Relaxed structures from a DFT study of Ga on W's site in WO3 (P21/c)

They can include metastable forms and reference structures, such as a clean host or a free molecule. Learned potentials proposed many of the starting structures, and made any amorphous part.

A periodic cell (GaO120W39, charge +1), relaxed in r2SCAN:
160
Lattice="5.0934 -10.3897 7.7434 -10.3788 -5.1948 -7.7494 5.4774 -10.3897 -7.7316" pbc="T T T"
Ga -3.797 -14.346 -13.23
O -1.058 -16.494 -11.572
O -6.366 -11.372 -11.559
O -3.618 -14.836 -11.485
O 0.054 -18.387 -9.978
W 1.572 -14.209 -9.955
O -5.237 -13.203 -9.954
O -2.535 -17.986 -9.908
O 0.049 -13.21 -9.945
O -2.566 -12.832 -9.899
W -3.741 -14.203 -9.82
O 0.508 -15.801 -9.454
O -4.801 -10.595 -9.471
W -1.03 -21.988 -9.389
O -2.186 -20.598 -9.421
W -1.035 -16.785 -9.388
W -6.341 -11.575 -9.411
W -1.04 -11.617 -9.429
O -7.488 -10.188 -9.402
O -2.202 -10.222 -9.44
O -4.82 -15.799 -9.303
O -2.181 -15.4 -9.294
O 1.49 -19.181 -7.787
O -3.796 -13.898 -7.794
O 1.54 -13.94 -7.797
O -3.764 -8.737 -7.792
O -1.064 -22.373 -7.674
O -1.013 -17.235 -7.69
O -6.333 -11.972 -7.697
O -1.059 -12 -7.715
O 4.177 -12.044 -7.691
O -6.329 -6.811 -7.703
O -7.855 -5.093 -6.349
O 2.583 -21.033 -6.083
W 1.457 -19.604 -6.08
O -2.665 -15.77 -6.12
O 2.63 -15.79 -6.096
W -3.823 -14.394 -6.1
W 1.619 -14.287 -6.076
O -2.66 -10.583 -6.114
O 2.584 -10.606 -6.056
O 5.197 -10.195 -6.101
W 1.448 -9.2 -6.075
W -3.64 -9.075 -6.072
O -0.09 -20.556 -6.014
O 5.24 -15.406 -6.032
O -0.042 -15.342 -6.023
O -0.094 -10.178 -5.998
O -5.296 -10.142 -5.993
O -5.267 -5.031 -6.035
O 2.987 -23.721 -5.793
O 2.975 -18.403 -5.586
O -2.28 -18.323 -5.618
W -1.008 -16.841 -5.553
O -2.331 -13.184 -5.595
O 2.958 -13.146 -5.58
W -6.288 -11.609 -5.552
O 2.961 -7.987 -5.597
O -2.289 -7.927 -5.622
O -7.721 -7.775 -5.643
W -1.006 -6.423 -5.551
O 0.364 -23.138 -5.488
W -1.156 -22.179 -5.523
O 0.392 -17.977 -5.518
W 4.132 -17 -5.537
O -4.911 -12.789 -5.546
O 0.35 -12.793 -5.545
O 5.591 -12.829 -5.508
W -1.149 -11.799 -5.539
W 4.234 -11.629 -5.527
O -4.959 -7.621 -5.493
O 0.381 -7.583 -5.536
W -6.388 -6.548 -5.538
O -3.861 -14.666 -3.988
O 3.976 -21.867 -3.879
O 1.459 -19.81 -3.923
O 1.455 -14.623 -3.929
O 6.765 -14.578 -3.915
O -3.783 -9.408 -3.932
O 1.465 -9.404 -3.916
O -3.82 -4.229 -3.927
O 4.048 -16.571 -3.834
O -1.21 -16.523 -3.835
O -6.457 -11.384 -3.817
O -1.275 -11.417 -3.822
O 4.117 -11.302 -3.804
O -1.194 -6.148 -3.828
W -3.911 -14.291 -2.293
W 1.385 -19.398 -2.218
W 6.665 -19.385 -2.206
O -0.144 -18.385 -2.211
O 5.153 -18.381 -2.211
O -2.744 -17.998 -2.165
O 2.55 -18.008 -2.168
W 1.374 -14.2 -2.227
W 6.673 -14.182 -2.208
O -0.153 -13.208 -2.21
O 5.154 -13.178 -2.192
O 2.543 -12.812 -2.202
W -3.912 -8.996 -2.227
W 1.375 -9.007 -2.207
O -0.142 -8.003 -2.204
O -2.738 -7.611 -2.164
W 1.364 -3.798 -2.214
O -0.144 -2.781 -2.218
O -2.737 -2.408 -2.196
O 7.846 -18.006 -2.134
O -5.387 -13.24 -2.095
O -2.775 -12.887 -2.067
O 2.542 -7.615 -2.138
O 5.572 -21.005 -1.784
W -1.22 -16.816 -1.667
W 4.061 -16.783 -1.671
O 0.282 -15.788 -1.709
O 5.585 -15.779 -1.727
O -2.429 -15.421 -1.656
O 2.888 -15.406 -1.678
W -1.241 -11.611 -1.689
O -4.98 -10.605 -1.726
O 0.277 -10.612 -1.747
O -2.403 -10.232 -1.691
O 2.876 -10.222 -1.657
W -1.227 -6.407 -1.666
O 0.305 -5.405 -1.721
O -2.378 -5.007 -1.676
O 8.176 -20.598 -1.647
O -4.979 -15.769 -1.611
W 4.041 -11.613 -1.628
O 1.338 -13.952 -0.054
O 6.628 -13.935 -0.052
O 1.276 -3.575 -0.055
O 6.56 -19.197 -0.047
O 4.056 -17.182 0.04
O -1.233 -11.973 0.042
O 1.304 -8.775 -0.043
O -1.255 -6.824 0.04
O 3.953 -12.064 0.067
O -2.224 -14.264 0.833
O 2.48 -15.756 1.646
O 7.708 -15.766 1.659
O 5.072 -15.325 1.745
W 1.319 -14.369 1.651
W 6.719 -14.26 1.672
O 2.431 -10.573 1.675
O 5.019 -10.18 1.654
W 1.45 -9.052 1.685
O 2.481 -5.303 1.7
W 1.249 -3.971 1.657
O -0.237 -10.156 1.793
W -1.212 -11.63 2.122
O 2.81 -7.918 2.094
O 2.775 -13.158 2.224
O 0.165 -12.806 2.161
O 5.463 -12.767 2.202
W 3.956 -11.771 2.225
O 0.173 -7.604 2.204
O 6.571 -14.584 3.822
O 1.316 -9.379 3.815
O 3.917 -11.315 3.925
W 3.84 -11.609 6.094

A periodic cell (GaO120W39, charge -2, atomic moments summing to 1 μB), relaxed in r2SCAN:
160
Lattice="5.0934 -10.3897 7.7434 -10.3788 -5.1948 -7.7494 5.4774 -10.3897 -7.7316" pbc="T T T"
Ga -3.826 -14.444 -13.484
O -3.651 -14.679 -11.608
O -1.066 -16.512 -11.545
O -6.406 -11.287 -11.536
O 0.045 -18.341 -9.918
O -2.561 -17.997 -9.912
W -3.75 -14.234 -9.906
W 1.569 -14.228 -9.935
O 0.048 -13.157 -9.902
O -5.235 -13.137 -9.95
O -2.574 -12.807 -9.906
O -2.241 -10.198 -9.476
W -1.064 -22.035 -9.351
O -2.232 -20.608 -9.396
W -1.077 -16.814 -9.4
O -4.87 -15.738 -9.4
O 0.429 -15.744 -9.435
O -2.25 -15.393 -9.373
W -1.08 -11.651 -9.426
W -6.369 -11.62 -9.412
O -4.863 -10.537 -9.44
O -7.536 -10.184 -9.39
O 1.475 -19.117 -7.771
O -3.801 -13.892 -7.808
O 1.508 -13.92 -7.794
O -3.77 -8.73 -7.794
O -1.095 -17.199 -7.685
O 4.127 -12.062 -7.699
O -6.383 -12.002 -7.698
O -1.147 -11.959 -7.703
O -6.422 -6.814 -7.686
O -1.093 -22.384 -7.632
O 5.044 -10.195 -6.159
O 2.631 -20.903 -6.069
W 1.44 -19.545 -6.067
O -2.691 -15.74 -6.102
W -3.841 -14.349 -6.115
W 1.477 -14.259 -6.069
W 1.443 -9.164 -6.071
W -3.869 -9.007 -6.063
O -0.072 -20.572 -6.02
O 2.598 -15.723 -6.043
O -0.078 -15.342 -6.032
O 5.209 -15.349 -6.039
O 2.528 -10.595 -6.045
O -2.704 -10.525 -6.018
O -5.364 -10.159 -6.044
O -0.119 -10.122 -6.013
O -8.036 -5.486 -6.005
O -5.366 -4.965 -6.049
O 3.03 -23.48 -5.838
O -2.324 -18.304 -5.564
O -2.364 -13.15 -5.564
O 2.923 -13.132 -5.563
O 0.294 -12.74 -5.599
O 2.924 -7.953 -5.562
O -2.307 -7.929 -5.566
O -4.934 -7.565 -5.603
W -1.147 -22.168 -5.481
O 2.944 -18.327 -5.542
O 0.353 -17.951 -5.519
W -1.123 -16.892 -5.528
W 4.098 -16.918 -5.521
O -4.933 -12.765 -5.54
O 5.649 -12.774 -5.519
W -6.388 -11.677 -5.526
W -1.246 -11.692 -5.542
W 4.18 -11.683 -5.534
O -7.575 -8.042 -5.511
O 0.36 -7.537 -5.55
W -6.624 -6.468 -5.54
W -1.132 -6.509 -5.527
O 0.288 -23.184 -5.336
O -3.901 -14.657 -3.957
O 1.403 -19.786 -3.917
O 1.39 -14.584 -3.906
O 6.696 -14.625 -3.885
O -3.884 -9.384 -3.916
O 1.418 -9.376 -3.922
O -3.882 -4.21 -3.921
O 4.02 -21.813 -3.849
O -1.243 -16.503 -3.814
O 4.059 -16.526 -3.809
O -6.479 -11.36 -3.803
O -1.265 -11.357 -3.815
O 4.088 -11.314 -3.813
O -1.22 -6.133 -3.813
W -3.893 -14.286 -2.264
W 1.376 -19.432 -2.198
W 6.649 -19.425 -2.181
O -0.14 -18.33 -2.168
O 5.154 -18.333 -2.165
O -2.759 -17.982 -2.171
O 2.53 -17.986 -2.173
W 1.351 -14.23 -2.192
W 6.654 -14.232 -2.174
O -0.148 -13.144 -2.17
O 5.154 -13.143 -2.168
O 2.522 -12.79 -2.172
W -3.94 -9.029 -2.2
W 1.37 -9.032 -2.203
O -0.136 -7.943 -2.163
O -2.762 -7.598 -2.165
O 2.525 -7.59 -2.163
W 1.364 -3.842 -2.185
O -0.125 -2.731 -2.175
O -2.753 -2.401 -2.208
O 7.842 -18.003 -2.127
O -2.764 -12.834 -2.127
O -5.367 -13.174 -2.044
O 0.239 -10.542 -1.752
O 5.51 -20.946 -1.738
O 8.129 -20.6 -1.67
W -1.263 -16.852 -1.656
W 4.016 -16.822 -1.657
O 0.214 -15.733 -1.674
O 5.517 -15.74 -1.669
O 2.843 -15.392 -1.686
W -1.264 -11.618 -1.689
W 4.006 -11.644 -1.662
O -5.049 -10.549 -1.682
O -2.444 -10.202 -1.689
O 2.851 -10.193 -1.691
W -1.272 -6.443 -1.662
O 0.226 -5.34 -1.687
O -2.434 -4.998 -1.689
O -5.04 -15.705 -1.591
O -2.467 -15.387 -1.636
O 6.573 -19.158 -0.043
O 1.314 -13.929 -0.032
O 6.601 -13.915 -0.037
O -1.204 -11.905 0.04
O 1.327 -8.73 -0.044
O 1.322 -3.54 -0.019
O 3.975 -17.177 0.061
O 3.957 -12.004 0.056
O -1.324 -6.796 0.055
O -3.248 -13.403 0.742
O 2.42 -15.733 1.694
O 7.69 -15.726 1.681
O 5.02 -15.314 1.72
W 1.238 -14.35 1.673
W 6.584 -14.318 1.675
O 2.403 -10.542 1.687
O -0.262 -10.091 1.726
O 5.001 -10.142 1.662
W 1.348 -9.062 1.677
O 2.403 -5.398 1.696
W 1.271 -3.964 1.685
W -1.242 -11.632 2.148
O 2.786 -13.145 2.217
O 0.221 -12.734 2.2
O 5.46 -12.723 2.202
W 3.931 -11.749 2.223
O 2.789 -7.944 2.171
O 0.152 -7.541 2.174
O 6.516 -14.585 3.841
O 1.243 -9.365 3.826
O 3.897 -11.303 3.93
W 3.83 -11.635 6.085

A periodic cell (GaO120W39, atomic moments summing to 0.8 μB), relaxed in r2SCAN:
160
Lattice="5.0934 -10.3897 7.7434 -10.3788 -5.1948 -7.7494 5.4774 -10.3897 -7.7316" pbc="T T T"
Ga -3.466 -14.213 -13.32
O -3.797 -14.758 -11.567
O -0.991 -16.563 -11.544
O -6.292 -11.313 -11.549
O -2.582 -18 -9.956
O -2.577 -12.821 -9.996
O 0.024 -18.402 -9.9
W -3.748 -14.184 -9.879
W 1.54 -14.204 -9.939
O -5.266 -13.186 -9.896
O 0.016 -13.198 -9.912
O -2.229 -20.603 -9.45
O -2.231 -10.216 -9.474
W -1.057 -21.989 -9.404
W -1.061 -16.806 -9.401
O 0.458 -15.794 -9.399
O -2.23 -15.415 -9.407
W -6.359 -11.575 -9.414
W -1.042 -11.583 -9.417
O -4.832 -10.586 -9.403
O 0.476 -10.588 -9.382
O -7.522 -10.187 -9.444
O -4.854 -15.793 -9.344
O 1.553 -19.158 -7.786
O 1.526 -13.969 -7.781
O -3.75 -13.931 -7.807
O -3.743 -8.756 -7.81
O -1.104 -22.404 -7.697
O -1.153 -17.258 -7.703
O -6.448 -12.008 -7.71
O -1.16 -12.006 -7.716
O 4.163 -11.97 -7.673
O -6.471 -6.808 -7.705
O 0.515 -25.132 -7.139
O -0.146 -15.406 -6.151
O -0.05 -20.561 -6.076
W 1.484 -19.556 -6.078
O -2.698 -15.795 -6.082
O 5.194 -15.322 -6.052
W -3.84 -14.392 -6.096
W 1.332 -14.394 -6.082
O 2.881 -10.458 -6.056
O 0.103 -10.261 -6.075
O -5.326 -10.206 -6.112
W -3.903 -9.065 -6.085
W 1.487 -9.107 -6.077
O 2.64 -20.954 -6.016
O 2.568 -15.76 -6.013
O -2.598 -10.513 -6.011
O -7.933 -5.378 -5.968
O 5.67 -12.645 -5.667
O 0.366 -17.97 -5.574
O -2.326 -13.178 -5.565
O -4.932 -12.787 -5.591
O 0.341 -12.808 -5.601
W -6.434 -11.757 -5.552
W -1.233 -11.733 -5.553
O -4.916 -7.583 -5.646
O 0.378 -7.605 -5.619
O 3.108 -23.526 -5.463
O 0.397 -23.141 -5.461
W -1.087 -22.151 -5.508
O -2.329 -18.391 -5.516
O 2.972 -18.349 -5.537
W -1.178 -17.01 -5.539
W 4.118 -16.928 -5.533
W 4.001 -11.885 -5.529
O -7.598 -8.003 -5.524
O -2.306 -7.968 -5.534
O 2.984 -7.927 -5.523
W -1.178 -6.563 -5.547
W -6.589 -6.485 -5.544
O 2.946 -13.267 -5.415
O -3.889 -14.626 -3.999
O 1.377 -19.798 -3.92
O 1.303 -14.653 -3.921
O 6.644 -14.578 -3.922
O -3.91 -9.408 -3.935
O 1.429 -9.414 -3.933
O -3.894 -4.206 -3.918
O 4.179 -21.694 -3.808
O -1.208 -16.548 -3.843
O 4.096 -16.546 -3.817
O -1.201 -11.392 -3.827
O 4.12 -11.371 -3.842
O -6.47 -11.339 -3.847
O -1.161 -6.171 -3.837
W -3.951 -14.214 -2.288
W 1.346 -19.383 -2.212
W 6.644 -19.381 -2.216
O -0.188 -18.388 -2.17
O 5.111 -18.393 -2.163
O -2.795 -17.993 -2.229
O 2.509 -17.996 -2.214
O 7.8 -17.988 -2.211
W 1.336 -14.21 -2.22
W 6.636 -14.194 -2.206
O -5.475 -13.212 -2.22
O -0.194 -13.21 -2.152
O 5.104 -13.198 -2.157
O -2.803 -12.825 -2.156
O 2.497 -12.821 -2.248
W -3.926 -9.007 -2.227
W 1.369 -8.996 -2.225
O -0.168 -8.009 -2.178
O -2.765 -7.611 -2.219
O 2.518 -7.596 -2.22
W 1.336 -3.807 -2.22
O -0.202 -2.824 -2.164
O -2.781 -2.406 -2.177
O -5.019 -15.819 -1.787
O 8.161 -20.588 -1.71
W -1.276 -16.796 -1.666
W 4.028 -16.794 -1.669
O 0.242 -15.798 -1.658
O 5.547 -15.788 -1.671
O -2.448 -15.399 -1.724
O 2.852 -15.408 -1.714
W -1.241 -11.601 -1.665
W 4.027 -11.61 -1.666
O -5.012 -10.605 -1.689
O 0.266 -10.594 -1.694
O -2.422 -10.219 -1.722
O 2.854 -10.218 -1.72
W -1.25 -6.412 -1.67
O 0.272 -5.411 -1.675
O -2.412 -5.015 -1.73
O -4.038 -14.046 -0.089
O 1.347 -13.971 -0.059
O 6.625 -13.955 -0.056
O 1.365 -8.742 -0.07
O 1.338 -3.562 -0.061
O 6.672 -19.138 -0.048
O 3.944 -17.206 0.038
O -1.306 -11.985 0.05
O 3.903 -12.038 0.034
O -1.343 -6.799 0.04
O 5.026 -15.387 1.648
W 6.548 -14.394 1.648
O 5.012 -10.18 1.629
O -0.252 -10.123 1.642
W 1.282 -9.139 1.64
O 2.44 -15.766 1.714
O 7.722 -15.752 1.691
O -0.229 -15.376 1.675
W 1.255 -14.356 1.653
O 2.419 -10.556 1.691
O 2.407 -5.356 1.691
W 1.261 -3.946 1.652
O 5.47 -12.763 2.148
O 0.263 -12.726 2.143
O 0.17 -7.541 2.138
O 2.807 -13.194 2.192
W 3.935 -11.787 2.193
W -1.28 -11.726 2.214
O 2.771 -7.954 2.206
O 6.455 -14.614 3.816
O 1.193 -9.404 3.81
O 3.878 -11.379 3.902
W 3.829 -11.603 6.068

A periodic cell (GaO48W15, charge +2, net moment 1 μB), relaxed in HSE06:
64
Lattice="0 -10.3897 0 10.5708 0 0.0118 5.0934 -5.1948 7.7434" pbc="T T T"
O 3.839 -6.735 0.006
O 9.477 -6.812 0.079
O 4.18 -1.581 0.056
O 3.112 -9.097 1.108
O 2.461 -10.187 1.397
O 7.691 -5.402 1.487
O 10.268 -10.181 1.569
W 6.47 -8.984 1.668
O 2.336 -5.361 1.734
O 5.041 -4.945 1.715
W 6.773 -3.894 1.662
W 1.147 -3.775 1.656
O 7.616 -10.559 1.753
O 2.518 -8.096 1.76
O 5.077 -10.317 1.862
O 10.266 -4.982 1.873
O 2.691 -2.65 1.918
O 7.938 -7.909 2.012
O 5.188 -7.679 2.007
O 10.62 -2.382 2.035
W 9.148 -11.476 2.12
W 3.906 -6.238 2.061
O 8.081 -2.79 2.124
W 4.098 -11.843 2.212
W 9.212 -6.474 2.248
Ga 11.473 -9.125 2.376
O 10.603 -7.554 2.441
O 5.456 -2.546 2.39
O 6.658 -4.431 3.721
O 6.494 -9.207 3.796
O 3.82 -6.23 3.803
O 11.822 -3.996 3.792
O 3.745 -11.515 3.889
O 9.183 -11.305 3.851
O 8.893 -6.181 3.93
O 11.83 -9.695 4.031
W 6.624 -4.013 5.395
O 10.215 -13.082 5.548
O 7.615 -12.912 5.52
W 6.376 -8.958 5.512
O 12.903 -7.686 5.542
W 11.675 -3.76 5.51
O 10.258 -7.971 5.568
O 4.894 -7.93 5.555
O 5.058 -13.253 5.668
O 12.931 -12.844 5.738
W 11.931 -9.169 5.729
O 7.601 -7.64 5.734
O 5.26 -10.565 5.876
O 7.816 -10.272 5.931
O 10.517 -5.312 5.863
O 13.114 -5.067 5.934
W 9.058 -11.556 6.042
W 14.348 -6.366 6.037
O 5.259 -5.321 6.005
W 14.56 -11.823 6.102
W 9.239 -6.586 6.06
O 10.505 -10.511 6.161
O 13.22 -10.294 6.208
O 7.841 -5.07 6.176
O 11.553 -14.077 7.68
O 6.239 -8.897 7.667
O 11.648 -8.671 7.716
O 14.241 -6.727 7.732

A periodic cell (GaO48W15, charge +1), relaxed in HSE06:
64
Lattice="0 -10.3897 0 10.5708 0 0.0118 5.0934 -5.1948 7.7434" pbc="T T T"
O 3.857 -6.734 0.011
O 4.148 -1.565 0.035
O 9.431 -6.804 0.065
O 3.083 -9.081 0.899
O 2.552 -10.25 1.451
O 10.324 -10.194 1.638
O 7.708 -5.36 1.552
O 7.659 -10.527 1.733
W 6.438 -9.016 1.654
O 2.353 -5.325 1.74
O 5.042 -5.016 1.734
W 6.719 -3.886 1.67
W 1.104 -3.815 1.654
O 10.285 -5.023 1.835
O 5.103 -10.3 1.864
O 2.692 -8.104 1.877
O 7.969 -7.93 2.015
O 5.282 -7.643 2.033
O 2.605 -2.594 1.95
W 9.176 -11.463 2.146
W 3.873 -6.305 2.085
O 7.99 -2.73 2.124
O 10.556 -2.425 2.064
W 3.979 -11.773 2.203
W 9.214 -6.565 2.225
Ga 11.669 -9.136 2.299
O 10.642 -7.605 2.348
O 5.333 -2.536 2.274
O 6.599 -4.351 3.738
O 6.509 -9.223 3.807
O 3.8 -6.246 3.827
O 11.804 -4.014 3.798
O 3.738 -11.482 3.91
O 9.166 -11.303 3.881
O 8.955 -6.236 3.916
O 11.814 -9.649 4.032
W 6.607 -3.997 5.424
O 10.19 -13.107 5.549
W 6.383 -8.955 5.516
W 11.666 -3.757 5.513
O 7.586 -12.888 5.56
O 10.25 -7.993 5.577
O 4.895 -7.931 5.559
O 12.897 -7.665 5.57
O 5.031 -13.25 5.686
O 12.908 -12.828 5.716
W 11.916 -9.156 5.723
O 7.596 -7.635 5.719
O 5.27 -10.568 5.888
O 10.548 -5.333 5.866
O 13.137 -5.046 5.947
O 7.832 -10.251 5.963
W 9.242 -6.583 6.048
W 14.35 -6.365 6.049
O 5.274 -5.323 6.026
W 14.543 -11.804 6.086
W 9.059 -11.558 6.051
O 10.526 -10.537 6.147
O 7.867 -5.077 6.1
O 13.225 -10.28 6.199
O 11.546 -14.068 7.666
O 6.234 -8.879 7.668
O 11.621 -8.705 7.706
O 14.258 -6.719 7.743

A periodic cell (GaO48W15, net moment 1 μB), relaxed in HSE06:
64
Lattice="0 -10.3897 0 10.5708 0 0.0118 5.0934 -5.1948 7.7434" pbc="T T T"
O 3.815 -6.847 0.049
O 9.162 -1.588 0.044
O 9.269 -6.75 0.087
O 3.939 -1.551 0.056
O 10.93 -9.602 0.645
O 5.002 -5.067 1.537
W 6.428 -4.003 1.641
O 5.285 -10.315 1.749
W 6.599 -9.088 1.694
W 1.279 -3.905 1.678
O 2.593 -10.508 1.849
O 8.067 -10.4 1.768
O 2.424 -5.334 1.795
O 7.703 -5.295 1.756
O 10.335 -4.931 1.757
O 10.741 -2.234 1.999
O 5.425 -7.642 2.053
O 5.423 -2.482 2.098
W 9.084 -11.875 2.238
W 3.872 -11.693 2.229
Ga 11.955 -9.069 2.213
O 8.016 -7.865 2.21
W 3.894 -6.565 2.205
O 2.748 -2.761 2.197
O 2.787 -7.92 2.314
O 10.683 -7.571 2.272
W 9.259 -6.519 2.258
O 7.994 -2.818 2.302
O 6.507 -9.36 3.839
O 6.354 -4.266 3.782
O 11.7 -4.099 3.841
O 9.238 -11.471 3.934
O 3.996 -6.183 3.901
O 3.958 -11.447 3.956
O 11.575 -9.575 3.953
O 9.158 -6.144 3.967
O 7.577 -12.9 5.542
W 6.476 -9.024 5.548
O 12.9 -7.705 5.496
W 6.402 -3.858 5.473
O 12.916 -12.857 5.611
W 11.695 -9.024 5.639
O 4.927 -8.019 5.632
O 7.623 -7.652 5.595
W 11.751 -3.82 5.558
O 4.914 -13.22 5.654
O 10.218 -13.198 5.702
O 10.213 -7.975 5.655
O 13.166 -5.123 5.933
O 7.879 -10.306 5.971
O 13.171 -10.295 6.036
O 5.287 -5.418 6.032
O 7.859 -5.065 6.022
W 9.106 -11.662 6.106
W 14.417 -11.61 6.121
O 5.307 -10.569 6.056
W 14.406 -6.464 6.075
W 9.107 -6.387 6.101
O 10.578 -5.355 6.076
O 10.534 -10.584 6.188
O 6.364 -14.121 7.701
O 11.798 -14.046 7.721
O 6.462 -8.834 7.705
O 11.747 -8.776 7.681

A periodic cell (GaO48W15, charge -1), relaxed in HSE06:
64
Lattice="0 -10.3897 0 10.5708 0 0.0118 5.0934 -5.1948 7.7434" pbc="T T T"
O 3.95 -1.585 0.022
O 9.233 -6.729 0.083
O 1.985 -8.193 0.663
O 10.231 -10.238 1.574
W 1.254 -4.032 1.649
W 6.608 -3.81 1.621
O 7.686 -10.588 1.707
W 6.525 -9.221 1.654
O 2.411 -5.398 1.68
O 7.645 -5.312 1.72
O 5.028 -5.006 1.693
O 2.422 -10.656 1.839
O 5.038 -10.251 1.765
O 2.82 -7.916 1.81
O 10.303 -5.03 1.782
Ga 11.704 -9.217 1.976
O 7.953 -7.955 2.124
W 4.051 -6.474 2.128
O 2.736 -2.856 2.142
O 8.029 -2.731 2.083
O 5.385 -2.458 2.068
O 10.709 -2.446 2.148
W 3.779 -11.736 2.218
W 9.322 -11.677 2.152
O 5.427 -7.645 2.158
O 10.561 -7.621 2.335
W 9.152 -6.58 2.251
O 6.508 -9.402 3.836
O 6.441 -4.164 3.796
O 11.801 -4.208 3.848
O 9.213 -11.376 3.875
O 11.788 -9.409 3.865
O 3.867 -6.255 3.867
O 3.896 -11.535 3.963
O 8.995 -6.161 3.962
O 7.662 -12.861 5.545
W 6.444 -9.039 5.536
O 4.942 -7.998 5.549
W 6.501 -3.83 5.472
W 11.746 -3.837 5.546
O 10.255 -13.172 5.552
O 12.945 -12.88 5.632
W 11.737 -8.975 5.556
O 10.219 -7.96 5.568
O 7.605 -7.658 5.617
O 12.921 -7.639 5.55
O 5.03 -13.221 5.821
W 9.165 -11.6 6.022
O 5.321 -10.59 6.011
O 10.629 -10.556 5.992
O 7.927 -10.275 5.985
O 13.22 -10.257 6.019
W 14.441 -6.421 6.041
O 10.557 -5.37 6.003
O 13.199 -5.094 6.004
W 14.401 -11.615 6.113
W 9.089 -6.418 6.069
O 5.335 -5.356 6.056
O 7.854 -5.034 6.122
O 11.691 -8.772 7.627
O 11.64 -14.065 7.68
O 9.173 -11.92 7.726
O 6.358 -8.864 7.68
O 14.348 -6.835 7.725

A periodic cell (GaO48W15, charge -2, net moment 1 μB), relaxed in HSE06:
64
Lattice="0 -10.3897 0 10.5708 0 0.0118 5.0934 -5.1948 7.7434" pbc="T T T"
O 3.969 -1.581 0.036
O 9.234 -6.73 0.1
O 1.981 -8.163 0.685
O 10.227 -10.221 1.567
W 6.608 -3.794 1.633
O 7.682 -10.587 1.691
W 6.525 -9.21 1.659
O 2.406 -5.403 1.66
O 7.638 -5.311 1.714
O 5.024 -4.986 1.681
W 1.257 -4.025 1.653
O 2.408 -10.647 1.817
O 5.029 -10.239 1.772
O 2.83 -7.914 1.82
O 10.294 -5.018 1.789
Ga 11.69 -9.197 1.983
W 9.322 -11.664 2.146
O 7.957 -7.956 2.117
W 4.054 -6.458 2.124
O 2.739 -2.854 2.12
O 8.037 -2.73 2.097
O 5.387 -2.448 2.084
W 3.77 -11.717 2.205
O 5.434 -7.63 2.169
O 10.713 -2.433 2.158
O 10.555 -7.605 2.348
W 9.143 -6.561 2.251
O 6.516 -9.41 3.82
O 6.445 -4.182 3.79
O 11.814 -4.218 3.828
O 3.867 -11.529 3.947
O 9.199 -11.358 3.862
O 11.8 -9.399 3.85
O 3.858 -6.239 3.856
O 8.97 -6.153 3.954
O 10.332 -13.098 5.539
W 6.445 -9.134 5.536
O 5.02 -7.924 5.545
W 6.502 -3.893 5.481
W 11.738 -3.938 5.545
O 7.701 -12.89 5.555
W 11.757 -9.047 5.563
O 10.291 -7.895 5.581
O 7.646 -7.688 5.638
O 12.969 -7.665 5.566
O 12.98 -12.906 5.656
O 5.091 -13.152 5.845
W 9.151 -11.674 6.016
O 5.256 -10.539 5.972
O 10.571 -10.49 5.98
O 7.901 -10.292 5.986
O 13.188 -10.272 6.031
W 14.429 -6.49 6.042
O 5.295 -5.309 6.039
O 10.514 -5.318 5.964
O 13.185 -5.104 6.006
W 14.357 -11.701 6.116
W 9.057 -6.504 6.064
O 7.84 -5.046 6.13
O 11.695 -8.748 7.644
O 11.627 -14.059 7.689
O 9.185 -11.933 7.73
O 6.344 -8.861 7.687
O 14.363 -6.842 7.743

A periodic cell (GaO48W15, charge -3), relaxed in HSE06:
64
Lattice="0 -10.3897 0 10.5708 0 0.0118 5.0934 -5.1948 7.7434" pbc="T T T"
O 4.002 -6.754 0.02
O 9.223 -6.761 0.021
O 6.589 -3.658 0.023
O 3.952 -1.592 0.018
O 9.275 -1.593 0.025
O 2.471 -10.604 1.719
O 7.72 -10.535 1.727
O 10.307 -10.257 1.726
O 5.07 -10.208 1.712
W 6.546 -9.179 1.661
Ga 1.278 -9.114 1.661
O 2.448 -5.356 1.702
O 10.353 -5.022 1.712
W 1.269 -3.983 1.659
O 7.752 -5.315 1.805
O 5.07 -5.029 1.795
W 6.551 -3.897 1.777
O 2.784 -7.935 2.091
O 10.67 -7.6 2.095
O 8.03 -2.69 2.142
O 5.375 -2.399 2.12
W 3.805 -11.702 2.192
W 9.32 -11.679 2.197
O 8.012 -7.952 2.156
O 5.451 -7.618 2.159
W 3.936 -6.6 2.201
W 9.225 -6.591 2.205
O 2.743 -2.814 2.189
O 10.729 -2.462 2.175
O 6.499 -9.394 3.841
O 3.854 -11.369 3.92
O 9.217 -11.382 3.93
O 11.791 -9.358 3.881
O 3.847 -6.252 3.922
O 9.214 -6.25 3.929
O 11.779 -4.222 3.854
O 6.508 -4.108 3.917
W 6.458 -9.003 5.54
W 11.741 -3.816 5.55
O 4.871 -13.164 5.557
O 10.213 -13.211 5.601
O 7.631 -12.754 5.57
O 12.873 -12.814 5.576
W 11.733 -9.012 5.568
O 4.926 -8.023 5.588
O 10.198 -8.019 5.627
O 7.602 -7.625 5.57
O 12.885 -7.62 5.639
W 6.442 -14.137 5.706
O 5.346 -10.584 6.037
O 10.635 -10.6 6.035
O 7.952 -10.212 6.019
O 13.222 -10.235 6.027
O 5.32 -5.421 5.974
O 7.978 -5.056 5.965
O 13.227 -5.032 6.027
W 9.129 -11.607 6.052
W 14.422 -11.603 6.057
W 9.14 -6.406 6.059
W 14.415 -6.417 6.062
O 10.646 -5.402 6.052
O 6.417 -14.028 7.533
O 11.694 -14.006 7.689
O 6.416 -8.809 7.688
